Relaxed structures: ZrGe

In ZrGe, one Ge atom in 16 was replaced by Al or Sb. All runs used one cell of 32 atoms, in which the atoms and the lattice relaxed.

Al substituting for Ge in ZrGe (Pnma), 1 in 16, relaxed in r2SCAN:
32
Lattice="-7.1143 0 -5.4142 7.1166 0 -5.4171 0.0011 -7.8257 -5.4156" pbc="T T T"
Al 0.305 -6.847 -12.763
Ge -3.189 -6.847 -11.679
Ge 3.88 -6.847 -11.671
Zr -1.266 -4.87 -11.522
Zr -5.838 -6.847 -10.151
Zr 1.265 -6.847 -10.123
Zr 1.26 -2.931 -10.122
Ge -3.888 -4.891 -10.003
Ge 3.217 -4.882 -10.006
Zr 4.795 -6.847 -8.862
Ge -0.329 -4.888 -8.937
Ge 6.801 -4.928 -8.916
Ge -0.315 -0.941 -8.914
Zr -2.29 -6.847 -8.836
Zr -2.287 -2.93 -8.834
Zr 4.828 -2.939 -8.836
Zr -4.811 -4.875 -7.412
Zr 2.296 -4.897 -7.413
Zr -4.819 -0.972 -7.412
Zr 2.305 -0.994 -7.414
Ge 0.328 -6.847 -7.299
Ge -6.782 -2.931 -7.294
Ge 0.334 -2.939 -7.295
Ge -3.22 -2.932 -6.248
Ge 3.895 -2.937 -6.249
Zr -1.263 -4.894 -6.113
Zr -1.267 -1 -6.106
Zr 5.853 -0.975 -6.114
Zr 1.259 -2.939 -4.706
Ge -3.889 -0.978 -4.588
Ge 3.216 -0.988 -4.591
Ge -0.33 -0.981 -3.522

Al substituting for Ge in ZrGe (Pnma), 1 in 16, relaxed in PBEsol:
32
Lattice="-7.0404 0 -5.371 7.042 0 -5.3731 0.0008 -7.7742 -5.3721" pbc="T T T"
Al 0.304 -6.802 -12.65
Ge -3.16 -6.802 -11.583
Ge 3.835 -6.802 -11.577
Zr -1.256 -4.836 -11.431
Zr -5.778 -6.802 -10.069
Zr 1.255 -6.802 -10.032
Zr 1.247 -2.911 -10.04
Ge -3.846 -4.86 -9.925
Ge 3.186 -4.85 -9.926
Ge -0.323 -4.856 -8.867
Zr -2.267 -6.802 -8.766
Zr 4.745 -6.802 -8.791
Ge 6.731 -4.894 -8.846
Zr -2.264 -2.911 -8.764
Zr 4.777 -2.92 -8.765
Ge -0.31 -0.937 -8.845
Zr 2.272 -4.865 -7.353
Zr -4.757 -4.84 -7.355
Zr -4.77 -0.966 -7.352
Zr 2.284 -0.991 -7.356
Ge 0.319 -6.802 -7.24
Ge -6.715 -2.913 -7.236
Ge 0.326 -2.918 -7.237
Ge -3.191 -2.913 -6.197
Ge 3.851 -2.917 -6.198
Zr -1.251 -4.861 -6.066
Zr -1.256 -0.995 -6.059
Zr 5.79 -0.969 -6.067
Zr 1.246 -2.92 -4.667
Ge -3.846 -0.971 -4.553
Ge 3.185 -0.981 -4.554
Ge -0.324 -0.975 -3.495

Al substituting for Ge in ZrGe (Pnma), 1 in 16, relaxed in HSE06:
32
Lattice="-7.0806 0 -5.3984 7.082 0 -5.4003 0.0007 -7.8082 -5.3994" pbc="T T T"
Al 0.308 -6.832 -12.716
Ge -3.176 -6.832 -11.64
Ge 3.859 -6.832 -11.631
Zr -1.258 -4.858 -11.487
Zr -5.815 -6.832 -10.121
Zr 1.257 -6.832 -10.089
Zr 1.25 -2.925 -10.094
Ge -3.87 -4.88 -9.978
Ge 3.202 -4.871 -9.98
Ge -0.329 -4.877 -8.909
Ge 6.767 -4.916 -8.888
Ge -0.314 -0.94 -8.887
Zr -2.284 -6.832 -8.807
Zr 4.769 -6.832 -8.832
Zr -2.281 -2.924 -8.805
Zr 4.8 -2.932 -8.806
Zr -4.784 -4.862 -7.394
Zr 2.288 -4.887 -7.394
Zr -4.794 -0.97 -7.393
Zr 2.297 -0.995 -7.395
Ge 0.325 -6.832 -7.277
Ge -6.75 -2.924 -7.275
Ge 0.331 -2.932 -7.276
Ge -3.206 -2.926 -6.226
Ge 3.875 -2.93 -6.227
Zr -1.254 -4.883 -6.094
Zr -1.259 -0.999 -6.088
Zr 5.827 -0.973 -6.095
Zr 1.25 -2.931 -4.694
Ge -3.871 -0.976 -4.579
Ge 3.201 -0.985 -4.581
Ge -0.329 -0.979 -3.51

Sb substituting for Ge in ZrGe (Pnma), 1 in 16, relaxed in r2SCAN:
32
Lattice="-7.1314 0 -5.4404 7.1202 0 -5.4257 -0.0056 -7.8871 -5.4331" pbc="T T T"
Sb 0.347 -6.901 -12.717
Ge -3.223 -6.901 -11.703
Ge 3.888 -6.901 -11.696
Zr -1.315 -4.874 -11.562
Zr -5.882 -6.901 -10.167
Zr 1.264 -2.968 -10.151
Zr 1.307 -6.901 -10.05
Ge -3.927 -4.941 -10.041
Ge 3.229 -4.922 -10.023
Ge -0.385 -1.056 -9.052
Ge -0.349 -4.933 -8.99
Ge 6.741 -4.86 -9.045
Zr -2.307 -6.901 -8.869
Zr 4.823 -6.901 -8.868
Zr -2.321 -2.98 -8.864
Zr 4.804 -2.935 -8.857
Zr -4.779 -4.866 -7.439
Zr 2.291 -4.936 -7.424
Zr -4.834 -0.979 -7.431
Zr 2.347 -1.05 -7.432
Ge 0.326 -6.901 -7.3
Ge 0.336 -2.965 -7.318
Ge -6.79 -2.95 -7.325
Ge 3.892 -2.966 -6.252
Ge -3.234 -2.95 -6.259
Zr -1.286 -4.928 -6.179
Zr 5.84 -0.987 -6.172
Zr -1.309 -1.042 -6.129
Zr 1.27 -2.947 -4.718
Ge -3.921 -0.975 -4.608
Ge 3.234 -0.993 -4.59
Ge -0.343 -0.982 -3.557

Sb substituting for Ge in ZrGe (Pnma), 1 in 16, relaxed in PBEsol:
32
Lattice="-7.0513 0 -5.3961 7.0429 0 -5.385 -0.0042 -7.8334 -5.3905" pbc="T T T"
Sb 0.342 -6.854 -12.62
Ge -3.188 -6.854 -11.61
Ge 3.844 -6.854 -11.603
Zr -1.293 -4.841 -11.471
Zr -5.816 -6.854 -10.086
Zr 1.251 -2.949 -10.074
Zr 1.293 -6.854 -9.975
Ge -3.878 -4.907 -9.963
Ge 3.2 -4.888 -9.946
Ge 6.674 -4.828 -8.972
Ge -0.373 -1.047 -8.978
Ge -0.339 -4.9 -8.917
Zr -2.281 -6.854 -8.798
Zr 4.772 -6.854 -8.799
Zr -2.294 -2.961 -8.792
Zr 4.753 -2.914 -8.786
Zr 2.269 -4.902 -7.368
Zr -4.727 -4.834 -7.381
Zr -4.779 -0.973 -7.374
Zr 2.32 -1.041 -7.376
Ge -6.717 -2.931 -7.269
Ge 0.33 -2.945 -7.263
Ge 0.32 -6.854 -7.246
Ge -3.201 -2.929 -6.207
Ge 3.846 -2.946 -6.202
Zr -1.269 -4.894 -6.13
Zr -1.289 -1.034 -6.08
Zr 5.778 -0.981 -6.124
Zr 1.255 -2.926 -4.683
Ge -3.874 -0.968 -4.572
Ge 3.204 -0.987 -4.556
Ge -0.335 -0.975 -3.526

Sb substituting for Ge in ZrGe (Pnma), 1 in 16, relaxed in HSE06:
32
Lattice="-7.092 0 -5.4243 7.0838 0 -5.4135 -0.0041 -7.8636 -5.4189" pbc="T T T"
Sb 0.347 -6.881 -12.693
Ge -3.203 -6.881 -11.665
Ge 3.875 -6.881 -11.657
Zr -1.295 -4.862 -11.529
Zr -5.855 -6.881 -10.142
Zr 1.253 -2.959 -10.13
Zr 1.295 -6.881 -10.033
Ge -3.905 -4.926 -10.018
Ge 3.214 -4.907 -10.001
Ge -0.345 -4.92 -8.961
Ge 6.706 -4.845 -9.016
Ge -0.382 -1.053 -9.022
Zr -2.299 -6.881 -8.841
Zr 4.796 -6.881 -8.84
Zr -2.311 -2.974 -8.836
Zr 4.777 -2.923 -8.831
Zr -4.75 -4.855 -7.421
Zr 2.286 -4.921 -7.409
Zr -4.802 -0.976 -7.415
Zr 2.338 -1.042 -7.415
Ge 0.327 -6.881 -7.288
Ge 0.337 -2.956 -7.306
Ge -6.751 -2.942 -7.311
Zr -1.271 -4.913 -6.159
Ge 3.874 -2.958 -6.233
Ge -3.214 -2.94 -6.238
Zr 5.817 -0.985 -6.154
Zr -1.291 -1.036 -6.11
Zr 1.257 -2.938 -4.711
Ge -3.901 -0.972 -4.599
Ge 3.218 -0.991 -4.582
Ge -0.341 -0.978 -3.542
